Relaxed structures: ZrMoS3Te

One point defect at a time was put into ZrMoS3Te: Zr-on-Mo antisite; Te-on-Mo antisite; S interstitial. The perfect cell has 24 atoms. Its lattice was held, and the atoms relaxed.

A neutral Zr-on-Mo antisite in ZrMoS3Te (P3m1), 24-atom cell, relaxed in PBE+D3(BJ) (VASP):
{"group": "P3m1", "cell": {"a": 6.641, "c": 12.824}, "sites": [["Mo", "3d", 0.0038, 0.5019, 0.7418], ["S", "1a", 0, 0, 0.3991], ["S", "1c", "2/3", "1/3", 0.6258], ["S", "1c", "2/3", "1/3", 0.858], ["S", "3d", 0.1733, 0.3467, 0.8622], ["S", "3d", 0.1745, 0.3489, 0.6214], ["S", "3d", 0.5002, 0.0004, 0.3999], ["Te", "1a", 0, 0, 0.0991], ["Te", "3d", 0.5002, 0.0005, 0.098], ["Zr", "1a", 0, 0, 0.7406], ["Zr", "1c", "2/3", "1/3", 0.2772], ["Zr", "3d", 0.1671, 0.3343, 0.2766]]}

A neutral Te-on-Mo antisite in ZrMoS3Te (P3m1), 24-atom cell, relaxed in PBE+D3(BJ) (VASP):
{"group": "P3m1", "cell": {"a": 6.641, "c": 12.824}, "sites": [["Mo", "3d", 0.0049, 0.5025, 0.7413], ["S", "1a", 0, 0, 0.4003], ["S", "1c", "2/3", "1/3", 0.6259], ["S", "1c", "2/3", "1/3", 0.8571], ["S", "3d", 0.1777, 0.3554, 0.8631], ["S", "3d", 0.179, 0.358, 0.6184], ["S", "3d", 0.5, 0, 0.4006], ["Te", "1a", 0, 0, 0.1003], ["Te", "1a", 0, 0, 0.7381], ["Te", "3d", 0.5005, 0.0009, 0.0995], ["Zr", "1c", "2/3", "1/3", 0.2779], ["Zr", "3d", 0.167, 0.334, 0.2772]]}

A neutral S interstitial in ZrMoS3Te (P3m1), 24-atom cell, relaxed in PBE+D3(BJ) (VASP):
25
Lattice="6.641 0 0 -3.3205 5.7513 0 0 0 12.8237" pbc="T T T"
Te -0.003 1.915 0.082
Te 3.319 1.864 1.409
Te -1.617 4.817 1.406
Te 1.613 4.818 1.409
S 0.003 1.919 2.384
Zr 3.322 3.835 3.594
Zr 1.723 0.923 3.815
Zr 4.919 0.923 3.814
Zr 0 3.907 3.815
S 0.001 1.917 5.333
S 3.321 2.013 5.305
S -1.744 4.745 5.306
S 1.744 4.746 5.305
S 3.321 3.834 7.849
S 1.65 0.964 7.857
S 4.991 0.965 7.857
S 0 3.822 7.857
Mo 3.32 1.919 9.342
Mo -1.661 4.792 9.343
Mo 1.661 4.792 9.342
Mo 0 1.917 9.373
S 1.712 0.929 10.835
S 4.929 0.929 10.833
S 0.001 3.894 10.835
S 3.32 3.834 10.878
